Relaxed structures: Cs2HgI4

In Cs2HgI4, every I atom was replaced by Cl or Br. Each began in the structure of Cs2HgI4, and the atoms and the lattice relaxed within its symmetry.

Cs2HgCl4 (P21), relaxed in LDA (CP2K) (doubtful: it relaxed to a cell whose proportions differ from the given one's by over 8%):
{"group": "P2_1", "cell": {"a": 6.793, "b": 7.123, "c": 9.687, "beta": 109.38}, "sites": [["Cl", "2a", 0.1918, 0.7426, 0.5379], ["Cl", "2a", 0.2697, 0.4703, 0.2044], ["Cl", "2a", 0.27, 0.0148, 0.2044], ["Cl", "2a", 0.2916, 0.2426, 0.8589], ["Cs", "2a", 0.2291, 0.7425, 0.897], ["Cs", "2a", 0.3346, 0.2425, 0.5286], ["Hg", "2a", 0.0847, 0.7426, 0.2599]]}

Cs2HgBr4 (P21), relaxed in LDA (CP2K):
{"group": "P2_1", "cell": {"a": 7.113, "b": 7.51, "c": 10.132, "beta": 110.01}, "sites": [["Br", "2a", 0.197, 0.742, 0.5497], ["Br", "2a", 0.2716, 0.0146, 0.21], ["Br", "2a", 0.272, 0.4706, 0.2099], ["Br", "2a", 0.2894, 0.2426, 0.8646], ["Cs", "2a", 0.2125, 0.743, 0.9049], ["Cs", "2a", 0.3352, 0.2427, 0.5341], ["Hg", "2a", 0.09, 0.7425, 0.2717]]}

Cs2HgBr4 (P21), held on the lattice of Cs2HgI4, relaxed in PBEsol (VASP):
{"group": "P2_1", "cell": {"a": 7.815, "b": 8.347, "c": 10.873, "beta": 110.23}, "sites": [["Br", "2a", 0.0267, 0.5215, 0.7786], ["Br", "2a", 0.0354, 0.5173, 0.2419], ["Br", "2a", 0.3852, 0.211, 0.5494], ["Br", "2a", 0.4435, 0.2126, 0.1582], ["Cs", "2a", 0.1916, 0.7901, 0.5332], ["Cs", "2a", 0.2493, 0.8001, 0.0619], ["Hg", "2a", 0.2292, 0.2495, 0.2953]]}

Cs2HgBr4 (P21), held on the lattice of Cs2HgI4, relaxed in LDA (CP2K):
{"group": "P2_1", "cell": {"a": 7.589, "b": 8.118, "c": 10.729, "beta": 110.52}, "sites": [["Br", "2a", 0.0206, 0.5233, 0.2377], ["Br", "2a", 0.0335, 0.5141, 0.7799], ["Br", "2a", 0.3827, 0.2155, 0.5514], ["Br", "2a", 0.4427, 0.2178, 0.1538], ["Cs", "2a", 0.1873, 0.7864, 0.5348], ["Cs", "2a", 0.2607, 0.793, 0.0673], ["Hg", "2a", 0.2234, 0.2518, 0.2928]]}
